Relaxed structures: In3Ga4AlAs8

Biaxial strain was applied to In3Ga4AlAs8 in the (001) plane. Positive strain is tensile. Indices refer to the conventional cell of the ordered crystal (Pm). The atoms and the rest of the lattice relaxed, so that the only stress is the imposed one.

In3Ga4AlAs8 (Pm), relaxed in r2SCAN (VASP):
{"group": "Pm", "cell": {"a": 5.811, "b": 4.123, "c": 16.582, "beta": 90.02}, "sites": [["Al", "1a", 0.0033, 0, 0.0061], ["As", "1a", 0.2273, 0, 0.625], ["As", "1a", 0.2595, 0, 0.1247], ["As", "1a", 0.2639, 0, 0.8895], ["As", "1a", 0.264, 0, 0.3606], ["As", "1b", 0.7266, 0.5, 0.488], ["As", "1b", 0.7271, 0.5, 0.7623], ["As", "1b", 0.761, 0.5, 0.2445], ["As", "1b", 0.7616, 0.5, 0.0056], ["Ga", "1a", 0.0041, 0, 0.2434], ["Ga", "1b", 0.5016, 0.5, 0.8873], ["Ga", "1b", 0.5017, 0.5, 0.3627], ["Ga", "1b", 0.5037, 0.5, 0.1252], ["In", "1a", 0.9986, 0, 0.489], ["In", "1a", 0.9989, 0, 0.761], ["In", "1b", 0.497, 0.5, 0.6252]]}

In3Ga4AlAs8 (Pm), -2% biaxial strain in the (001) plane, relaxed in PBE (VASP):
{"group": "Pm", "cell": {"a": 5.775, "b": 4.093, "c": 17.02, "beta": 90.01}, "sites": [["Al", "1a", 0.0059, 0, 0.0065], ["As", "1a", 0.2216, 0, 0.6251], ["As", "1a", 0.2586, 0, 0.1245], ["As", "1a", 0.261, 0, 0.8898], ["As", "1a", 0.2614, 0, 0.3606], ["As", "1b", 0.7222, 0.5, 0.4881], ["As", "1b", 0.7227, 0.5, 0.7622], ["As", "1b", 0.7598, 0.5, 0.2443], ["As", "1b", 0.7615, 0.5, 0.0056], ["Ga", "1a", 0.0069, 0, 0.2431], ["Ga", "1b", 0.504, 0.5, 0.8875], ["Ga", "1b", 0.504, 0.5, 0.3625], ["Ga", "1b", 0.5073, 0.5, 0.1249], ["In", "1a", 0.0016, 0, 0.4888], ["In", "1a", 0.0019, 0, 0.7614], ["In", "1b", 0.4996, 0.5, 0.6252]]}

In3Ga4AlAs8 (Pm), -1% biaxial strain in the (001) plane, relaxed in PBE (VASP):
{"group": "Pm", "cell": {"a": 5.834, "b": 4.134, "c": 16.908, "beta": 90.01}, "sites": [["Al", "1a", 0.0051, 0, 0.0063], ["As", "1a", 0.2239, 0, 0.6251], ["As", "1a", 0.2595, 0, 0.1244], ["As", "1a", 0.2622, 0, 0.8896], ["As", "1a", 0.2624, 0, 0.3609], ["As", "1b", 0.7241, 0.5, 0.4883], ["As", "1b", 0.7247, 0.5, 0.762], ["As", "1b", 0.7606, 0.5, 0.2445], ["As", "1b", 0.7626, 0.5, 0.0054], ["Ga", "1a", 0.006, 0, 0.2433], ["Ga", "1b", 0.5027, 0.5, 0.3627], ["Ga", "1b", 0.5028, 0.5, 0.8874], ["Ga", "1b", 0.5066, 0.5, 0.1249], ["In", "1a", 0.9995, 0, 0.489], ["In", "1a", 0.9999, 0, 0.7613], ["In", "1b", 0.4974, 0.5, 0.6252]]}

In3Ga4AlAs8 (Pm), +1% biaxial strain in the (001) plane, relaxed in PBE (VASP):
{"group": "Pm", "cell": {"a": 5.952, "b": 4.218, "c": 16.712, "beta": 90.01}, "sites": [["Al", "1a", 0.004, 0, 0.0059], ["As", "1a", 0.2277, 0, 0.6252], ["As", "1a", 0.2608, 0, 0.1243], ["As", "1a", 0.2641, 0, 0.889], ["As", "1a", 0.2641, 0, 0.3616], ["As", "1b", 0.7275, 0.5, 0.4886], ["As", "1b", 0.728, 0.5, 0.7615], ["As", "1b", 0.762, 0.5, 0.2448], ["As", "1b", 0.7643, 0.5, 0.005], ["Ga", "1a", 0.005, 0, 0.2438], ["Ga", "1b", 0.5008, 0.5, 0.363], ["Ga", "1b", 0.5011, 0.5, 0.8869], ["Ga", "1b", 0.5053, 0.5, 0.1248], ["In", "1a", 0.9957, 0, 0.4894], ["In", "1a", 0.9962, 0, 0.761], ["In", "1b", 0.4934, 0.5, 0.6251]]}

In3Ga4AlAs8 (Pm), +2% biaxial strain in the (001) plane, relaxed in PBE (VASP):
{"group": "Pm", "cell": {"a": 6.01, "b": 4.26, "c": 16.623, "beta": 90.01}, "sites": [["Al", "1a", 0.0036, 0, 0.0056], ["As", "1a", 0.2294, 0, 0.6252], ["As", "1a", 0.2614, 0, 0.1242], ["As", "1a", 0.2648, 0, 0.362], ["As", "1a", 0.2649, 0, 0.8887], ["As", "1b", 0.7289, 0.5, 0.4889], ["As", "1b", 0.7295, 0.5, 0.7613], ["As", "1b", 0.7625, 0.5, 0.245], ["As", "1b", 0.7651, 0.5, 0.0047], ["Ga", "1a", 0.0048, 0, 0.244], ["Ga", "1b", 0.5, 0.5, 0.3633], ["Ga", "1b", 0.5004, 0.5, 0.8867], ["Ga", "1b", 0.5051, 0.5, 0.1248], ["In", "1a", 0.9938, 0, 0.4897], ["In", "1a", 0.9944, 0, 0.7608], ["In", "1b", 0.4913, 0.5, 0.6251]]}

In3Ga4AlAs8 (Pm), +2% biaxial strain in the (001) plane, relaxed in r2SCAN (VASP):
{"group": "Pm", "cell": {"a": 5.927, "b": 4.206, "c": 16.406, "beta": 90.01}, "sites": [["Al", "1a", 0.0029, 0, 0.0056], ["As", "1a", 0.2299, 0, 0.6251], ["As", "1a", 0.2611, 0, 0.1246], ["As", "1a", 0.2657, 0, 0.3617], ["As", "1a", 0.2657, 0, 0.8887], ["As", "1b", 0.7291, 0.5, 0.4885], ["As", "1b", 0.7298, 0.5, 0.7615], ["As", "1b", 0.7626, 0.5, 0.2451], ["As", "1b", 0.7632, 0.5, 0.0049], ["Ga", "1a", 0.0045, 0, 0.2442], ["Ga", "1b", 0.5002, 0.5, 0.3633], ["Ga", "1b", 0.5004, 0.5, 0.8865], ["Ga", "1b", 0.5039, 0.5, 0.1251], ["In", "1a", 0.9942, 0, 0.4895], ["In", "1a", 0.9949, 0, 0.7607], ["In", "1b", 0.4919, 0.5, 0.6251]]}

In3Ga4AlAs8 (Pm), +2% biaxial strain in the (001) plane, other dimensions held, relaxed in PBE (VASP):
{"group": "Pm", "cell": {"a": 6.01, "b": 4.26, "c": 16.81, "beta": 90.01}, "sites": [["Al", "1a", 0.0042, 0, 0.0057], ["As", "1a", 0.2285, 0, 0.6252], ["As", "1a", 0.2605, 0, 0.1242], ["As", "1a", 0.2639, 0, 0.3619], ["As", "1a", 0.264, 0, 0.8888], ["As", "1b", 0.7281, 0.5, 0.4888], ["As", "1b", 0.7287, 0.5, 0.7614], ["As", "1b", 0.7617, 0.5, 0.2449], ["As", "1b", 0.7644, 0.5, 0.0049], ["Ga", "1a", 0.0053, 0, 0.2438], ["Ga", "1b", 0.5009, 0.5, 0.3633], ["Ga", "1b", 0.5012, 0.5, 0.8868], ["Ga", "1b", 0.5055, 0.5, 0.1248], ["In", "1a", 0.995, 0, 0.4896], ["In", "1a", 0.9956, 0, 0.7608], ["In", "1b", 0.4924, 0.5, 0.6252]]}
